Relaxed structures: Ir3Co5

Biaxial strain was applied to Ir3Co5 in the (100) plane. Positive strain is tensile. Indices refer to the conventional cell of the ordered crystal (Fmm2). On the hexagonal axes of the simpler crystal in which Co and Ir aren't told apart, (100) is of the type {11-20}. The atoms and the rest of the lattice relaxed, so that the only stress is the imposed one.

Ir3Co5 (Fmm2), -1.2% biaxial strain in the (100) plane, spin-polarized, relaxed in PBEsol (VASP):
{"group": "Fmm2", "cell": {"a": 5.244, "b": 8.198, "c": 8.747}, "sites": [["Co", "4a", 0, 0, 0.206], ["Co", "8c", 0, 0.2475, 0.0395], ["Co", "8d", 0.2488, 0, 0.9626], ["Ir", "4a", 0, 0, 0.7029], ["Ir", "8b", 0.25, 0.25, 0.2934]]}

Ir3Co5 (Fmm2), -2.4% biaxial strain in the (100) plane, spin-polarized, relaxed in PBEsol (VASP):
{"group": "Fmm2", "cell": {"a": 5.298, "b": 8.099, "c": 8.641}, "sites": [["Co", "4a", 0, 0, 0.793], ["Co", "8c", 0, 0.2469, 0.9612], ["Co", "8d", 0.248, 0, 0.0366], ["Ir", "4a", 0, 0, 0.2972], ["Ir", "8b", 0.25, 0.25, 0.207]]}

Ir3Co5 (Fmm2), -3.6% biaxial strain in the (100) plane, spin-polarized, relaxed in PBEsol (VASP):
{"group": "Fmm2", "cell": {"a": 5.365, "b": 7.999, "c": 8.534}, "sites": [["Co", "4a", 0, 0, 0.2082], ["Co", "8c", 0, 0.2464, 0.0378], ["Co", "8d", 0.2468, 0, 0.9644], ["Ir", "4a", 0, 0, 0.7027], ["Ir", "8b", 0.25, 0.25, 0.2923]]}

Ir3Co5 (Fmm2), -3.6% biaxial strain in the (100) plane, other dimensions held, spin-polarized, relaxed in PBEsol (VASP):
{"group": "Fmm2", "cell": {"a": 5.199, "b": 7.999, "c": 8.534}, "sites": [["Co", "4a", 0, 0, 0.2072], ["Co", "8c", 0, 0.2459, 0.0392], ["Co", "8d", 0.2482, 0, 0.9628], ["Ir", "4a", 0, 0, 0.7017], ["Ir", "8b", 0.25, 0.25, 0.2935]]}
